Relaxed structures: NiSi

Films of NiSi with (010) faces were cut to different thicknesses. Each has the bulk's composition, and bare surfaces. The in-plane lattice was held at the bulk's, and all atoms relaxed.

The (010) surface of NiSi (Pmmn), 6.6 Å film, relaxed in r2SCAN (VASP):
8
Lattice="4.6681 0 0 0 2.9625 0 0 0 17.9169" pbc="T T F"
Si 0.694 1.481 6.541
Ni 3.033 1.481 6.65
Si 3.929 0 8.109
Ni 1.576 0 8.165
Si 0.74 1.481 9.808
Ni 3.092 1.481 9.752
Ni 1.635 0 11.267
Si 3.974 0 11.376

The (010) surface of NiSi (Pmmn), 6.6 Å film, relaxed in PBEsol (VASP):
8
Lattice="4.6758 0 0 0 2.9562 0 0 0 17.9169" pbc="T T F"
Si 0.697 1.478 6.53
Ni 3.037 1.478 6.648
Si 3.93 0 8.114
Ni 1.578 0 8.162
Si 0.746 1.478 9.803
Ni 3.098 1.478 9.755
Ni 1.638 0 11.269
Si 3.979 0 11.387

The (010) surface of NiSi (Pmmn), 9.8 Å film, relaxed in r2SCAN (VASP):
12
Lattice="4.6681 0 0 0 2.9625 0 0 0 21.1949" pbc="T T F"
Si 0.695 1.481 6.522
Ni 3.032 1.481 6.66
Si 3.933 0 8.114
Ni 1.579 0 8.172
Si 0.731 1.481 9.782
Ni 3.074 1.481 9.783
Ni 1.594 0 11.412
Si 3.937 0 11.413
Ni 3.089 1.481 13.023
Si 0.736 1.481 13.081
Ni 1.636 0 14.535
Si 3.973 0 14.673

The (010) surface of NiSi (Pmmn), 13.1 Å film, relaxed in r2SCAN (VASP):
16
Lattice="4.6681 0 0 0 2.9625 0 0 0 24.4728" pbc="T T F"
Si 0.708 1.481 6.534
Ni 3.037 1.481 6.674
Si 3.939 0 8.115
Ni 1.586 0 8.198
Si 0.732 1.481 9.786
Ni 3.08 1.481 9.805
Ni 1.603 0 11.421
Si 3.94 0 11.424
Si 0.728 1.481 13.048
Ni 3.065 1.481 13.052
Ni 1.589 0 14.668
Si 3.936 0 14.687
Ni 3.082 1.481 16.275
Si 0.729 1.481 16.357
Ni 1.631 0 17.799
Si 3.96 0 17.939

The (010) surface of NiSi (Pmmn), 16.4 Å film, relaxed in r2SCAN (VASP):
20
Lattice="4.6681 0 0 0 2.9625 0 0 0 27.7507" pbc="T T F"
Si 0.695 1.481 6.545
Ni 3.025 1.481 6.687
Si 3.929 0 8.125
Ni 1.576 0 8.209
Si 0.727 1.481 9.8
Ni 3.071 1.481 9.814
Ni 1.601 0 11.446
Si 3.934 0 11.425
Si 0.726 1.481 13.057
Ni 3.067 1.481 13.071
Ni 1.601 0 14.68
Si 3.942 0 14.694
Si 0.735 1.481 16.326
Ni 3.067 1.481 16.304
Ni 1.597 0 17.936
Si 3.941 0 17.951
Ni 3.092 1.481 19.542
Si 0.74 1.481 19.626
Ni 1.643 0 21.063
Si 3.973 0 21.205

The (010) surface of NiSi (Pmmn), 16.4 Å film, relaxed in PBEsol (VASP):
20
Lattice="4.6758 0 0 0 2.9562 0 0 0 27.7507" pbc="T T F"
Si 0.699 1.478 6.531
Ni 3.03 1.478 6.676
Si 3.929 0 8.124
Ni 1.578 0 8.197
Si 0.735 1.478 9.795
Ni 3.076 1.478 9.808
Ni 1.604 0 11.444
Si 3.935 0 11.422
Si 0.732 1.478 13.057
Ni 3.072 1.478 13.07
Ni 1.603 0 14.681
Si 3.944 0 14.694
Si 0.74 1.478 16.328
Ni 3.072 1.478 16.307
Ni 1.6 0 17.942
Si 3.941 0 17.956
Si 0.746 1.478 19.627
Ni 3.098 1.478 19.553
Ni 1.646 0 21.075
Si 3.977 0 21.22
